Relaxed structures: CoAlO3

Hydrostatic pressure was applied to CoAlO3. The atoms and the lattice relaxed at each pressure.

CoAlO3 (R-3), relaxed in AM05 (SIESTA):
{"group": "R-3", "cell": {"a": 4.801, "c": 12.84}, "sites": [["Al", "6c", 0, 0, 0.1452], ["Co", "6c", 0, 0, 0.3448], ["O", "18f", 0.002, 0.3045, 0.2496]]}

CoAlO3 (R-3), at 3 GPa, relaxed in PBEsol (VASP):
{"group": "R-3", "cell": {"a": 4.769, "c": 12.796}, "sites": [["Al", "6c", 0, 0, 0.1457], ["Co", "6c", 0, 0, 0.3446], ["O", "18f", 0.0016, 0.6965, 0.2494]]}

CoAlO3 (R-3), at 3 GPa, relaxed in AM05 (SIESTA):
{"group": "R-3", "cell": {"a": 4.783, "c": 12.785}, "sites": [["Al", "6c", 0, 0, 0.1452], ["Co", "6c", 0, 0, 0.3449], ["O", "18f", 0.0021, 0.6972, 0.2496]]}

CoAlO3 (R-3), at 6 GPa, relaxed in PBEsol (VASP):
{"group": "R-3", "cell": {"a": 4.753, "c": 12.743}, "sites": [["Al", "6c", 0, 0, 0.1457], ["Co", "6c", 0, 0, 0.3447], ["O", "18f", 0.0017, 0.6963, 0.2494]]}

CoAlO3 (R-3), at 6 GPa, relaxed in AM05 (SIESTA):
{"group": "R-3", "cell": {"a": 4.767, "c": 12.731}, "sites": [["Al", "6c", 0, 0, 0.1452], ["Co", "6c", 0, 0, 0.345], ["O", "18f", 0.0021, 0.3051, 0.2495]]}

CoAlO3 (R-3), at 9 GPa, relaxed in PBEsol (VASP):
{"group": "R-3", "cell": {"a": 4.738, "c": 12.692}, "sites": [["Al", "6c", 0, 0, 0.1458], ["Co", "6c", 0, 0, 0.3448], ["O", "18f", 0.0017, 0.3057, 0.2493]]}

CoAlO3 (R-3), at 9 GPa, relaxed in AM05 (SIESTA):
{"group": "R-3", "cell": {"a": 4.751, "c": 12.681}, "sites": [["Al", "6c", 0, 0, 0.1453], ["Co", "6c", 0, 0, 0.345], ["O", "18f", 0.0022, 0.6967, 0.2495]]}
